Computed properties of Y2Zr2BiSb (Cmmm)

Y2Zr2BiSb was modelled from YZrSb (I4/mmm) by replacing 50% of the Sb by Bi in an ordered pattern, then rearranging the Bi and Sb atoms into a pattern of space group Cmmm.

How was it computed?
Structure relaxed by r2SCAN in the program VASP. Relaxed separately: PBEsol (VASP) and the machine-learned potential SevenNet-0.

Computing times, on virtual CPUs of a shared AMD EPYC server
Method | k-points | One run
r2SCAN (VASP) | 6×6×6 | 3.6 min on 16 CPUs
PBEsol (VASP) | 6×6×6 | 2.6 min on 12 CPUs
MVS (VASP) | 6×6×6 | 5.4 min on 8 CPUs
SevenNet-0 | n/a | under 1 s on 1 CPU
One run is the wall time to compute the 12-atom cell from scratch, at fixed geometry with those k-points, plus any analysis of its bands, orbitals and charges, which differs between methods.

The density of states is a broadened average over interpolated bands, and can be 20% or more from the value at the Fermi level itself. The k-mesh alone can make changes of about 3% in the density of states, so its trend here is hardly resolved.

Where are the atoms?
The crystal is orthorhombic (Cmmm). Its primitive cell in POSCAR format:
Y2Zr2BiSb
1.0
4.307 4.3055 0
4.3047 -4.3062 0
2.1535 2.1527 -8.4072
Y Zr Bi Sb
4 4 2 2
Direct
0.1737 0 0.6526
0.676 0.5 0.6479
0.3209 0.5 0.3582
0.8232 0 0.3535
0.7508 0.2524 0.0031
0.2462 0.7476 0.0031
0.7508 0.7476 0.0031
0.2462 0.2524 0.0031
0.3646 0 0.2708
0.6323 0 0.7353
0.8657 0.5 0.2685
0.1312 0.5 0.7376

What does the calculation predict?
Method | Formation energy (eV/atom) | Volume per atom (Å³) | Density of states within 0.4 eV of E_F (states/eV per atom)
r2SCAN | −0.821 | 25.98 | 0.91
PBEsol | −0.768 | 24.95 | 0.90
SevenNet-0 | −0.695 | 26.18 | n/a

It has no band gap in r2SCAN, and the states at the Fermi level are mainly Zr d and Y d.

What is known of its stability?
At 0 K, SevenNet-0 finds a vibration that is very soft or unstable.